Cubic NaMoAl2F6 from first principles

This crystal was derived from NaMoTl2F6 (Fm-3m) by replacing Tl by Al.

HSE06: hybrid DFT (our DFT code), gave the structure
G0W0@HSE06: many-body GW (VASP), at the HSE06 geometry
r2SCAN: meta-GGA DFT (our DFT code), relaxed for itself

Computing times, on virtual CPUs of a shared Intel Xeon server
Method | k-points | One run
HSE06 (our DFT code) | 5×5×5 | 92 s on 4 CPUs
r2SCAN (our DFT code) | 5×5×5 | 51 s on 1 CPU
r2SCAN+rVV10 (our DFT code) | 5×5×5 | 36 s on 1 CPU
MVS (VASP) | 5×5×5 | not given
HISS (our DFT code) | 3×3×3 | 1.7 min on 1 CPU
G0W0@HSE06 (VASP) | 2×2×2 | not given
evGW0@r2SCAN (VASP) | 2×2×2 | not given
PBEsol+DMFT (w2dynamics) | 10×10×10 | not given
One run is the wall time to compute the 10-atom cell from scratch, at fixed geometry with those k-points, plus any analysis of its bands, orbitals and charges, which differs between methods. Semilocal runs correct the energies, forces and stresses of HISS (our DFT code) for a coarse k-mesh, and a single run's time leaves them out. DMFT's k-points and times are for primitive cells, which can have fewer atoms, and one run covers its bands and all the iterations of its loop.

A machine-learned potential finds that this structure, once disturbed, distorts and gains at least 161 meV per atom. The G0W0@HSE06 gap is rough, as its basis and k-mesh aren't fully converged. Bulk NaMoAl2F6 was computed with parallel spins. At its relaxed geometry under PBEsol, the lower of two antiparallel starts ends within 15 meV per magnetic atom, so the true order is left open.

data_NaMoAl2F6
_symmetry_space_group_name_H-M 'Fm-3m'
_symmetry_Int_Tables_number 225
_cell_length_a 8.563
_cell_length_b 8.563
_cell_length_c 8.563
_cell_angle_alpha 90
_cell_angle_beta 90
_cell_angle_gamma 90
loop_
_atom_site_label
_atom_site_fract_x
_atom_site_fract_y
_atom_site_fract_z
F1 0 0 0.2613
Na1 0 0 0
Mo1 0 0 0.5
Al1 0.25 0.25 0.25

At 0 K, HSE06 finds it unstable, with imaginary vibration at the zone centre (down to 135i cm⁻¹).

Property | HSE06 | G0W0@HSE06 | r2SCAN
Band gap (eV) | 2.31 | 3.36 | 1.24
Formation energy (eV/atom) | −2.004 | n/a | −2.051
Spin moment per atom (μB) | 0.30 | n/a | 0.30
Volume per atom (Å³) | 15.70 | n/a | 15.49
Harmonic-mean electron mass (m_e) | n/a | n/a | 0.488

The self-consistent evGW0@r2SCAN in the program VASP gives a band gap of 3.03 eV. Dynamical mean-field theory (PBEsol+DMFT in w2dynamics; U = 3.7 eV and J = 0.53 eV on Mo d; a static U of 12 eV on F p) describes the paramagnet at 600 K. Such results depend on U and J, and a gap is typically 0.6 eV off. The paramagnet is an insulator, whose states are 84% Mo d just below the gap and 68% just above. It has a gap of about 2.9 eV and unscreened d moments of up to 2.8 μB.